Relaxed structures: TaNbCo4Mo2

Biaxial strain was applied to TaNbCo4Mo2 in the (001) plane. Positive strain is tensile. The atoms and the rest of the lattice relaxed, so that the only stress is the imposed one.

TaNbCo4Mo2 (P-4m2), +0.5% biaxial strain in the (001) plane, relaxed in r2SCAN (VASP):
{"group": "P-4m2", "cell": {"a": 4.248, "c": 5.931}, "sites": [["Co", "1b", 0.5, 0.5, 0], ["Co", "1d", 0, 0, 0.5], ["Co", "2g", 0, 0.5, 0.2483], ["Mo", "2g", 0, 0.5, 0.7471], ["Nb", "1c", 0.5, 0.5, 0.5], ["Ta", "1a", 0, 0, 0]]}

TaNbCo4Mo2 (P-4m2), +0.5% biaxial strain in the (001) plane, relaxed in PBEsol (Quantum ESPRESSO):
{"group": "P-4m2", "cell": {"a": 4.22, "c": 5.894}, "sites": [["Co", "1b", 0.5, 0.5, 0], ["Co", "1d", 0, 0, 0.5], ["Co", "2g", 0, 0.5, 0.2484], ["Mo", "2g", 0, 0.5, 0.7471], ["Nb", "1c", 0.5, 0.5, 0.5], ["Ta", "1a", 0, 0, 0]]}

TaNbCo4Mo2 (P-4m2), +1% biaxial strain in the (001) plane, relaxed in r2SCAN (VASP):
{"group": "P-4m2", "cell": {"a": 4.269, "c": 5.891}, "sites": [["Co", "1b", 0.5, 0.5, 0], ["Co", "1d", 0, 0, 0.5], ["Co", "2g", 0, 0.5, 0.2481], ["Mo", "2g", 0, 0.5, 0.7472], ["Nb", "1c", 0.5, 0.5, 0.5], ["Ta", "1a", 0, 0, 0]]}

TaNbCo4Mo2 (P-4m2), +1% biaxial strain in the (001) plane, relaxed in PBEsol (Quantum ESPRESSO):
{"group": "P-4m2", "cell": {"a": 4.241, "c": 5.853}, "sites": [["Co", "1b", 0.5, 0.5, 0], ["Co", "1d", 0, 0, 0.5], ["Co", "2g", 0, 0.5, 0.2482], ["Mo", "2g", 0, 0.5, 0.7472], ["Nb", "1c", 0.5, 0.5, 0.5], ["Ta", "1a", 0, 0, 0]]}

TaNbCo4Mo2 (P-4m2), +1.5% biaxial strain in the (001) plane, relaxed in r2SCAN (VASP):
{"group": "P-4m2", "cell": {"a": 4.29, "c": 5.854}, "sites": [["Co", "1b", 0.5, 0.5, 0], ["Co", "1d", 0, 0, 0.5], ["Co", "2g", 0, 0.5, 0.2479], ["Mo", "2g", 0, 0.5, 0.7472], ["Nb", "1c", 0.5, 0.5, 0.5], ["Ta", "1a", 0, 0, 0]]}

TaNbCo4Mo2 (P-4m2), +1.5% biaxial strain in the (001) plane, relaxed in PBEsol (Quantum ESPRESSO):
{"group": "P-4m2", "cell": {"a": 4.262, "c": 5.814}, "sites": [["Co", "1b", 0.5, 0.5, 0], ["Co", "1d", 0, 0, 0.5], ["Co", "2g", 0, 0.5, 0.248], ["Mo", "2g", 0, 0.5, 0.7472], ["Nb", "1c", 0.5, 0.5, 0.5], ["Ta", "1a", 0, 0, 0]]}

TaNbCo4Mo2 (P-4m2), +1.5% biaxial strain in the (001) plane, other dimensions held, relaxed in r2SCAN (VASP):
{"group": "P-4m2", "cell": {"a": 4.29, "c": 5.974}, "sites": [["Co", "1b", 0.5, 0.5, 0], ["Co", "1d", 0, 0, 0.5], ["Co", "2g", 0, 0.5, 0.2479], ["Mo", "2g", 0, 0.5, 0.7472], ["Nb", "1c", 0.5, 0.5, 0.5], ["Ta", "1a", 0, 0, 0]]}

TaNbCo4Mo2 (P-4m2), +1.5% biaxial strain in the (001) plane, other dimensions held, relaxed in PBEsol (Quantum ESPRESSO):
{"group": "P-4m2", "cell": {"a": 4.262, "c": 5.938}, "sites": [["Co", "1b", 0.5, 0.5, 0], ["Co", "1d", 0, 0, 0.5], ["Co", "2g", 0, 0.5, 0.2481], ["Mo", "2g", 0, 0.5, 0.7472], ["Nb", "1c", 0.5, 0.5, 0.5], ["Ta", "1a", 0, 0, 0]]}
